Relaxed structures: MnS

In MnS, one S atom in 16 was replaced by N, Cl or Sb. All runs used one cell of 32 atoms, in which the atoms and the lattice relaxed.

MnS (Cmc21), spin-polarized, relaxed in PBEsol:
{"group": "Cmc2_1", "cell": {"a": 3.813, "b": 6.411, "c": 6.318}, "sites": [["Mn", "4a", 0, 0.3306, 0.9977], ["S", "4a", 0, 0.3327, 0.6296]]}

N substituting for S in MnS (Cmc21), 1 in 16, spin-polarized, relaxed in PBEsol:
32
Lattice="0 -6.0713 -5.8716 0 -6.2772 6.0918 -7.0509 -0.103 5.9817" pbc="T T T"
N 0 -3.896 -3.75
Mn -1.44 -4.972 -3.299
Mn 0 -7.672 -2.468
S -1.711 -5.077 -0.965
S 0 -2.265 -0.528
S 0 -8.482 -0.37
S -3.518 -8.553 -0.329
Mn -1.783 -7.106 -0.053
Mn -5.225 -7.095 -0.019
Mn -3.513 -4.6 0.319
Mn 0 -4.447 0.381
Mn 0 -10.683 0.519
S -1.675 -7.299 2.235
S -1.852 -1.058 2.162
S -5.199 -7.232 2.272
S -3.685 -3.929 2.458
S 0 -3.769 2.497
S -3.366 -10.103 2.569
Mn -5.611 -5.075 2.683
Mn -1.791 -5.123 2.687
Mn 0 -8.522 3.268
Mn -3.627 -1.776 3.421
Mn -3.424 -7.95 3.532
S -5.34 -5.18 5.017
S -1.73 -5.187 5.004
S -5.321 -11.361 5.114
S -3.533 -8.656 5.653
Mn -5.267 -7.209 5.928
Mn -1.826 -7.198 5.963
Mn -3.538 -4.703 6.301
S -5.376 -7.402 8.216
Mn -5.26 -5.226 8.668

Cl substituting for S in MnS (Cmc21), 1 in 16, spin-polarized, relaxed in PBEsol:
32
Lattice="0 -6.3733 -6.2872 0 -6.4179 6.3349 -7.6613 -0.0223 6.3111" pbc="T T T"
Cl 0 -4.225 -3.984
Mn 0 -8.532 -3.064
Mn -2.068 -5.375 -3.106
S -3.796 -8.527 -0.79
S 0 -8.474 -0.753
S -1.881 -5.288 -0.812
S 0 -2.142 -0.801
Mn 0 -10.688 -0.195
Mn -5.726 -7.536 0.015
Mn -1.923 -7.436 0.024
Mn -3.788 -4.27 0.036
Mn 0 -4.271 0.076
S -5.795 -7.509 2.336
S -1.957 -7.487 2.346
S -1.866 -1.113 2.313
S -3.886 -10.655 2.385
S -3.775 -4.259 2.361
S 0 -4.31 2.39
Mn -3.872 -8.487 3.209
Mn -5.594 -5.397 3.205
Mn -1.899 -5.349 3.24
Mn -3.789 -2.092 3.185
Mn 0 -8.307 3.255
S -3.865 -8.549 5.521
S -5.781 -5.311 5.499
S -5.691 -11.772 5.589
S -1.97 -5.377 5.566
Mn -1.935 -7.558 6.326
Mn -5.738 -7.458 6.335
Mn -3.873 -4.292 6.347
S -5.704 -7.51 8.657
Mn -5.763 -5.372 9.551

Sb substituting for S in MnS (Cmc21), 1 in 16, spin-polarized, relaxed in PBEsol:
32
Lattice="0 -6.378 -6.1786 0 -6.3392 6.1369 -7.608 0.0194 6.1577" pbc="T T T"
Mn 0 -8.925 -3.12
Mn -2.145 -5.368 -3.101
S 0 -8.389 -0.891
Mn 0 -4.378 -0.919
S 0 -2.069 -0.902
S -2.073 -5.377 -0.815
S -3.768 -8.545 -0.695
Mn 0 -10.605 -0.529
Mn -5.701 -7.508 0.028
Mn -1.871 -7.491 0.12
Mn -3.856 -4.304 0.215
S 0 -4.325 1.666
Sb 0 -10.354 2.211
S -5.893 -7.48 2.32
S -1.715 -1.122 2.341
S -2.096 -7.237 2.39
S -4.066 -10.609 2.464
S -3.542 -4.25 2.485
Mn 0 -7.784 3.014
Mn -5.463 -5.349 3.057
Mn -3.952 -8.41 3.154
Mn -1.473 -5.152 3.174
Mn -3.656 -2.051 3.175
S -5.535 -5.358 5.343
S -5.663 -11.692 5.375
S -1.945 -5.333 5.396
S -3.84 -8.526 5.463
Mn -1.907 -7.488 6.186
Mn -5.737 -7.471 6.278
Mn -3.752 -4.285 6.372
S -5.512 -7.217 8.548
Mn -6.135 -5.132 9.332
